Pd2CuB (R-3m)

This crystal was modelled from Pd2AuB (R-3m) by replacing Au by Cu.

Method
We optimised the atoms and lattice with plane-wave PBEsol in our DFT code, keeping the symmetry. For comparison we relaxed it with the machine-learned potential PET-OMat-S.

Computing times, on virtual CPUs of a shared AMD EPYC server
Method | k-points | One run
PBEsol (our DFT code) | 13×13×13 | 29 s on 1 CPU
LAK (VASP) | 13×13×13 | not given
HSE06 (our DFT code) | 11×11×11 | 41 s on 6 CPUs
HSE03 (our DFT code) | 11×11×11 | 33 s on 6 CPUs
PET-OMat-S | n/a | under 1 s on 1 CPU
One run is the wall time to compute the 4-atom cell from scratch, at fixed geometry with those k-points, plus any analysis of its bands, orbitals and charges, which differs between methods.

PBEsol: This metal's shear constants change too much with the k-mesh or smearing to give. The plasma energy is the unscreened one, from the bands' slopes on the Fermi surface, which was sampled on a fine grid of its own, and not on the k-mesh. It is not the plasmon's energy, which is shifted by transitions between bands. Among metals that have been measured, Drude fits to optical data mostly come within 10% of such values for simple and noble metals. They are up to about 40% lower for transition metals and their compounds, and lower still for strongly correlated ones. The mean over directions is a root mean square. The product ρλ of resistivity and mean free path follows from the Fermi surface alone, which was sampled on a fine grid of its own, and not on the k-mesh. It assumes one mean free path λ for all electrons, and gives neither ρ nor λ by itself. The smaller it is, the less resistivity a thin film's or wire's surfaces add. As a guide to real films it is rough: among metals that have been measured, fits to resistivity against thickness match it for some, and are larger for most, at times tenfold. The mean over directions is a harmonic one.

Properties
Formation energy (eV/atom): PBEsol gives −0.067, PET-OMat-S gives −0.067
Volume per atom (Å³): PBEsol gives 12.40, PET-OMat-S gives 13.12
Drude plasma energy (mean over directions), in eV: PBEsol gives 6.04
Resistivity times mean free path, ρλ (mean over directions), in 10⁻¹⁶ Ω m²: PBEsol gives 11.0

It has no band gap in PBEsol. It has none in HSE06 or HSE03 either.

Stability
At 0 K, PBEsol finds an imaginary vibration in a supercell of 500 atoms, which may only come from too few k-points.

Structure
The crystal is trigonal (R-3m). Its primitive cell in JSON:
{"lattice_angstrom": [[1.4723, 2.5501, 0.0], [-1.4723, 2.5501, 0.0], [0.0, -1.7001, 6.6033]], "species": ["B", "Pd", "Pd", "Cu"], "fractional": [[0.5, 0.5, 0.5], [0.2301, 0.2301, 0.6903], [0.7699, 0.7699, 0.3097], [0.0, 0.0, 0.0]]}